Relaxed structures: Ru4Rh3Co5

The amount of Pt in Ru4Rh3Co5 was varied, by putting it in place of one Rh atom (site 1 of 3) in cells of 48 and 24 atoms. In each cell the atoms and the lattice relaxed.

Ru4Rh3Co5 (P3m1), spin-polarized, relaxed in r2SCAN+rVV10:
{"group": "P3m1", "cell": {"a": 2.641, "c": 24.833}, "sites": [["Co", "1a", 0, 0, 0.4638], ["Co", "1a", 0, 0, 0.7921], ["Co", "1a", 0, 0, 0.9565], ["Co", "1c", "2/3", "1/3", 0.207], ["Co", "1c", "2/3", "1/3", 0.5391], ["Rh", "1a", 0, 0, 0.2888], ["Rh", "1a", 0, 0, 0.6238], ["Rh", "1c", "2/3", "1/3", 0.3805], ["Ru", "1a", 0, 0, 0.1237], ["Ru", "1c", "2/3", "1/3", 0.039], ["Ru", "1c", "2/3", "1/3", 0.7112], ["Ru", "1c", "2/3", "1/3", 0.8746]]}

Pt substituting for Rh (site 1 of 3) in Ru4Rh3Co5 (P3m1), 8.33% Pt, spin-polarized, relaxed in r2SCAN:
{"group": "P3m1", "cell": {"a": 5.304, "c": 24.941}, "sites": [["Co", "1a", 0, 0, 0.4645], ["Co", "1a", 0, 0, 0.792], ["Co", "1a", 0, 0, 0.9561], ["Co", "1b", "1/3", "2/3", 0.2061], ["Co", "1b", "1/3", "2/3", 0.5395], ["Co", "3d", 0.3335, 0.1667, 0.5395], ["Co", "3d", 0.336, 0.168, 0.2059], ["Co", "3d", 0.5, 0.0001, 0.9562], ["Co", "3d", 0.5001, 0.0001, 0.7921], ["Co", "3d", 0.5002, 0.0005, 0.4644], ["Pt", "1a", 0, 0, 0.2888], ["Rh", "1a", 0, 0, 0.6241], ["Rh", "1b", "1/3", "2/3", 0.3811], ["Rh", "3d", 0, 0.5, 0.6242], ["Rh", "3d", 0.3335, 0.1667, 0.3817], ["Rh", "3d", 0.5001, 0.0002, 0.2885], ["Ru", "1a", 0, 0, 0.1229], ["Ru", "1b", "1/3", "2/3", 0.0387], ["Ru", "1b", "1/3", "2/3", 0.7113], ["Ru", "1b", "1/3", "2/3", 0.8745], ["Ru", "3d", 0.3334, 0.1667, 0.8746], ["Ru", "3d", 0.3334, 0.1667, 0.7113], ["Ru", "3d", 0.3336, 0.1668, 0.0387], ["Ru", "3d", 0.5001, 0.0002, 0.1232]]}

Pt substituting for Rh (site 1 of 3) in Ru4Rh3Co5 (P3m1), 8.33% Pt, spin-polarized, relaxed in PBEsol:
{"group": "P3m1", "cell": {"a": 5.265, "c": 24.615}, "sites": [["Co", "1a", 0, 0, 0.4643], ["Co", "1a", 0, 0, 0.7929], ["Co", "1a", 0, 0, 0.9555], ["Co", "1b", "1/3", "2/3", 0.2059], ["Co", "1b", "1/3", "2/3", 0.5401], ["Co", "3d", 0.0005, 0.5002, 0.4641], ["Co", "3d", 0.3337, 0.1668, 0.5401], ["Co", "3d", 0.3371, 0.1685, 0.2053], ["Co", "3d", 0.5, 0.0001, 0.793], ["Co", "3d", 0.5, 0.0001, 0.9554], ["Pt", "1a", 0, 0, 0.2881], ["Rh", "1a", 0, 0, 0.6242], ["Rh", "1b", "1/3", "2/3", 0.3802], ["Rh", "3d", 0, 0.5, 0.6242], ["Rh", "3d", 0.0001, 0.5, 0.2893], ["Rh", "3d", 0.3335, 0.1668, 0.3811], ["Ru", "1a", 0, 0, 0.1239], ["Ru", "1b", "1/3", "2/3", 0.0379], ["Ru", "1b", "1/3", "2/3", 0.7121], ["Ru", "1b", "1/3", "2/3", 0.8741], ["Ru", "3d", 0.0006, 0.5003, 0.1237], ["Ru", "3d", 0.3332, 0.1666, 0.0379], ["Ru", "3d", 0.3333, 0.1666, 0.8741], ["Ru", "3d", 0.3334, 0.1667, 0.7121]]}

Pt substituting for Rh (site 1 of 3) in Ru4Rh3Co5 (P3m1), 8.33% Pt, spin-polarized, relaxed in r2SCAN+rVV10:
{"group": "P3m1", "cell": {"a": 5.287, "c": 24.85}, "sites": [["Co", "1a", 0, 0, 0.4645], ["Co", "1a", 0, 0, 0.7921], ["Co", "1a", 0, 0, 0.956], ["Co", "1b", "1/3", "2/3", 0.2062], ["Co", "1b", "1/3", "2/3", 0.5396], ["Co", "3d", 0.3334, 0.1667, 0.5396], ["Co", "3d", 0.3359, 0.168, 0.2059], ["Co", "3d", 0.5, 0.0001, 0.9561], ["Co", "3d", 0.5001, 0.0001, 0.7921], ["Co", "3d", 0.5002, 0.0003, 0.4644], ["Pt", "1a", 0, 0, 0.2888], ["Rh", "1a", 0, 0, 0.6241], ["Rh", "1b", "1/3", "2/3", 0.381], ["Rh", "3d", 0, 0.5, 0.6242], ["Rh", "3d", 0.3335, 0.1668, 0.3816], ["Rh", "3d", 0.5001, 0.0002, 0.2886], ["Ru", "1a", 0, 0, 0.123], ["Ru", "1b", "1/3", "2/3", 0.0386], ["Ru", "1b", "1/3", "2/3", 0.7114], ["Ru", "1b", "1/3", "2/3", 0.8743], ["Ru", "3d", 0.3333, 0.1667, 0.8744], ["Ru", "3d", 0.3334, 0.1667, 0.7114], ["Ru", "3d", 0.3336, 0.1668, 0.0385], ["Ru", "3d", 0.5001, 0.0001, 0.1233]]}

Pt substituting for Rh (site 1 of 3) in Ru4Rh3Co5 (P3m1), 16.7% Pt, spin-polarized, relaxed in r2SCAN:
24
Lattice="2.6543 0 0 -1.3271 2.2987 0 0 0 49.9422" pbc="T T T"
Ru 1.327 0.766 0.902
Ru 0 0 3.005
Co 1.327 0.766 5.065
Pt 0 0 7.206
Rh 1.327 0.766 9.613
Co 0 0 11.66
Co 1.327 0.766 13.538
Rh 0 0 15.646
Ru 1.327 0.766 17.817
Co 0 0 19.83
Ru 1.327 0.766 21.881
Co 0 0 23.917
Ru 1.327 0.766 25.972
Ru 0 0 28.072
Co 1.327 0.766 30.148
Rh 0 0 32.184
Rh 1.327 0.766 34.468
Co 0 0 36.537
Co 1.327 0.766 38.412
Rh 0 0 40.517
Ru 1.327 0.766 42.686
Co 0 0 44.7
Ru 1.327 0.766 46.753
Co 0 0 48.777

Pt substituting for Rh (site 1 of 3) in Ru4Rh3Co5 (P3m1), 16.7% Pt, spin-polarized, relaxed in PBEsol:
24
Lattice="2.6348 0 0 -1.3174 2.2818 0 0 0 49.3424" pbc="T T T"
Ru 1.317 0.761 0.868
Ru 0 0 2.978
Co 1.317 0.761 4.99
Pt 0 0 7.115
Rh 1.317 0.761 9.484
Co 0 0 11.522
Co 1.317 0.761 13.394
Rh 0 0 15.468
Ru 1.317 0.761 17.627
Co 0 0 19.616
Ru 1.317 0.761 21.615
Co 0 0 23.618
Ru 1.317 0.761 25.647
Ru 0 0 27.759
Co 1.317 0.761 29.77
Rh 0 0 31.806
Rh 1.317 0.761 34.034
Co 0 0 36.088
Co 1.317 0.761 37.956
Rh 0 0 40.028
Ru 1.317 0.761 42.19
Co 0 0 44.179
Ru 1.317 0.761 46.177
Co 0 0 48.18

Pt substituting for Rh (site 1 of 3) in Ru4Rh3Co5 (P3m1), 16.7% Pt, spin-polarized, relaxed in r2SCAN+rVV10:
24
Lattice="2.6461 0 0 -1.323 2.2916 0 0 0 49.761" pbc="T T T"
Ru 1.323 0.764 0.897
Ru 0 0 2.999
Co 1.323 0.764 5.049
Pt 0 0 7.181
Rh 1.323 0.764 9.572
Co 0 0 11.614
Co 1.323 0.764 13.487
Rh 0 0 15.586
Ru 1.323 0.764 17.752
Co 0 0 19.757
Ru 1.323 0.764 21.798
Co 0 0 23.827
Ru 1.323 0.764 25.874
Ru 0 0 27.973
Co 1.323 0.764 30.039
Rh 0 0 32.07
Rh 1.323 0.764 34.343
Co 0 0 36.406
Co 1.323 0.764 38.276
Rh 0 0 40.371
Ru 1.323 0.764 42.536
Co 0 0 44.542
Ru 1.323 0.764 46.583
Co 0 0 48.601
